Computed properties of Nb3Mo2Cu (P4/mmm)

Nb3Mo2Cu was built from Ti3Mo2Cu (P4/mmm) by replacing Ti by Nb.

Our DFT code relaxed the cell in r2SCAN, with our DFT code's soft PAW datasets, plane waves to 500 eV, Gaussian smearing of 0.1 eV. A copy was also relaxed with the hybrid HSE06 (our DFT code), PBEsol (our DFT code) and the machine-learned potential PET-OMat-S.

Computing times, on virtual CPUs of a shared AMD EPYC server
Method | k-points | One run
r2SCAN (our DFT code) | 12×12×4 | 43 s on 1 CPU
r2SCAN (VASP) | 12×12×4 | not given
PBEsol (our DFT code) | 12×12×4 | 25 s on 1 CPU
r2SCAN-L (VASP) | 12×12×4 | not given
r2SCAN+SOC (our DFT code) | 12×12×4 | 3 min on 2 CPUs
HSE06 (our DFT code) | 10×10×3 | 68 s on 4 CPUs
HISS (our DFT code) | 10×10×3 | 53 s on 4 CPUs
PET-OMat-S | n/a | under 1 s on 1 CPU
One run is the wall time to compute the 6-atom cell from scratch, at fixed geometry with those k-points, plus any analysis of its bands, orbitals and charges, which differs between methods.

HSE06 tends to make a metal's bands too wide and its moments too large, so a GGA is often nearer to measurement. The density of states is a broadened average over interpolated bands, and can be 20% or more from the value at the Fermi level itself.

Formation energy (eV/atom): r2SCAN gives −0.030, HSE06 gives −0.022, PBEsol gives −0.024, PET-OMat-S gives −0.007
Volume per atom (Å³): r2SCAN gives 16.14, HSE06 gives 16.02, PBEsol gives 15.78, PET-OMat-S gives 16.46
Bulk modulus (GPa): r2SCAN gives 201, HSE06 gives 198, PBEsol gives 210, PET-OMat-S gives 189
Density of states at E_F (states/eV per atom): r2SCAN gives 0.84, HSE06 gives 0.67, PBEsol gives 0.84
Shear modulus (GPa): r2SCAN gives 57, PBEsol gives 67, PET-OMat-S gives 58
Debye temperature from elasticity (K): r2SCAN gives 332, PBEsol gives 357, PET-OMat-S gives 334
Highest phonon at Γ (cm⁻¹): HSE06 gives 252, PBEsol gives 243, PET-OMat-S gives 238

It has no band gap in r2SCAN, and the states at the Fermi level are mainly Nb d and Mo d. It has none in HSE06 or HISS either.

At 0 K, PBEsol finds no imaginary vibration at the zone centre, though the hybrid HISS in our DFT code finds it unstable against strain.

Tetragonal, P4/mmm (No. 123), with a = 3.250 Å, c = 9.172 Å
Nb 1a (0, 0, 0), 2g (0, 0, 0.339)
Cu 1d (1/2, 1/2, 1/2)
Mo 2h (1/2, 1/2, 0.176)